Computed properties of Li3Mg2BiO6 (C2/m)

Li3Mg2BiO6 was built from Na3Mg2BiO6 (C2/m) by replacing Na by Li.

We optimised the atoms and lattice with plane-wave r2SCAN in our DFT code, keeping the symmetry. For comparison we relaxed it with the hybrid HSE06 (our DFT code), PBEsol (our DFT code) and the hybrid HISS+SOC (our DFT code).

Computing times, on virtual CPUs of a shared AMD EPYC server
Method | k-points | One run
r2SCAN (our DFT code) | 7×7×6 | 86 s on 1 CPU
r2SCAN (VASP) | 7×7×6 | not given
PBEsol (our DFT code) | 7×7×6 | 53 s on 1 CPU
r2SCAN-L (VASP) | 7×7×6 | not given
r2SCAN (our DFT code, second run) | 7×7×6 | 32 s on 1 CPU
HSE06 (our DFT code) | 7×7×6 | 69 s on 4 CPUs
HISS+SOC (our DFT code) | 7×7×6 | 2.4 min on 16 CPUs
One run is the wall time to compute the 12-atom cell from scratch, at fixed geometry with those k-points, plus any analysis of its bands, orbitals and charges, which differs between methods.

HISS is a doubly range-separated hybrid on PBE, with exact exchange only at middle range.

The crystal is monoclinic (C2/m). Its primitive cell in extended XYZ format, in Å:
12
Lattice="2.6431 -4.5848 0.0039 2.6431 4.5848 0.0039 -1.7494 0 4.9173" pbc="T T T"
O 0.012 0 3.602
O 3.525 0 1.323
O 2.645 -1.526 3.618
O 0.892 1.526 1.307
O 0.892 -1.526 1.307
O 2.645 1.526 3.618
Li 0 0 0
Li 2.643 -1.611 0.004
Li 2.643 1.611 0.004
Mg 1.768 -3.059 2.463
Mg 1.768 3.059 2.463
Bi 1.768 0 2.463

Li has 6 O at 2.14 to 2.26 Å; Mg has 6 O at 2.10 to 2.11 Å; Bi has 6 O at 2.09 to 2.11 Å.

At 0 K, PBEsol finds no imaginary vibration at the zone centre.

Band gap (eV): r2SCAN gives 2.78, HSE06 gives 3.91, PBEsol gives 2.21, HISS+SOC gives 4.96
Formation energy (eV/atom): r2SCAN gives −2.112, HSE06 gives −1.957, PBEsol gives −1.991
Volume per atom (Å³): r2SCAN gives 9.94, HSE06 gives 9.89, PBEsol gives 9.97, HISS+SOC gives 9.74
Bulk modulus (GPa): PBEsol gives 98
Harmonic-mean electron mass (m_e): r2SCAN gives 0.613, PBEsol gives 0.539
Shear modulus (GPa): PBEsol gives 59
Debye temperature from elasticity (K): PBEsol gives 519
Highest TO phonon at Γ (cm⁻¹): HSE06 gives 609, PBEsol gives 567

In r2SCAN the gap is indirect; the valence edge is mainly O p.